Relaxed structures: ScTaO4

Biaxial strain was applied to ScTaO4 in the (100) plane. Positive strain is tensile. Indices refer to the conventional cell of the ordered crystal (Cmc21). The atoms and the rest of the lattice relaxed, so that the only stress is the imposed one.

ScTaO4 (Cmc21), -0.8% biaxial strain in the (100) plane, relaxed in PBE (Quantum ESPRESSO):
{"group": "Cmc2_1", "cell": {"a": 3.77, "b": 15.764, "c": 5.216}, "sites": [["O", "4a", 0, 0.1079, 0.8148], ["O", "4a", 0, 0.2916, 0.4404], ["O", "4a", 0, 0.3304, 0.9358], ["O", "4a", 0, 0.4897, 0.5296], ["Sc", "4a", 0, 0.2117, 0.1237], ["Ta", "4a", 0, 0.4119, 0.2223]]}

ScTaO4 (Cmc21), +0.8% biaxial strain in the (100) plane, relaxed in PBE (Quantum ESPRESSO):
{"group": "Cmc2_1", "cell": {"a": 3.732, "b": 16.018, "c": 5.3}, "sites": [["O", "4a", 0, 0.1072, 0.8213], ["O", "4a", 0, 0.2924, 0.4421], ["O", "4a", 0, 0.3296, 0.9433], ["O", "4a", 0, 0.4953, 0.5118], ["Sc", "4a", 0, 0.2133, 0.1273], ["Ta", "4a", 0, 0.4123, 0.2209]]}

ScTaO4 (Cmc21), +1.6% biaxial strain in the (100) plane, relaxed in PBE (Quantum ESPRESSO):
{"group": "Cmc2_1", "cell": {"a": 3.712, "b": 16.145, "c": 5.342}, "sites": [["O", "4a", 0, 0.1067, 0.8229], ["O", "4a", 0, 0.2926, 0.4428], ["O", "4a", 0, 0.3294, 0.9469], ["O", "4a", 0, 0.4972, 0.5058], ["Sc", "4a", 0, 0.2142, 0.1287], ["Ta", "4a", 0, 0.4128, 0.2194]]}

ScTaO4 (Cmc21), +1.6% biaxial strain in the (100) plane, other dimensions held, relaxed in PBE (Quantum ESPRESSO):
{"group": "Cmc2_1", "cell": {"a": 3.751, "b": 16.145, "c": 5.342}, "sites": [["O", "4a", 0, 0.1067, 0.8206], ["O", "4a", 0, 0.2924, 0.4419], ["O", "4a", 0, 0.3298, 0.9482], ["O", "4a", 0, 0.4965, 0.51], ["Sc", "4a", 0, 0.2148, 0.1241], ["Ta", "4a", 0, 0.4128, 0.2218]]}
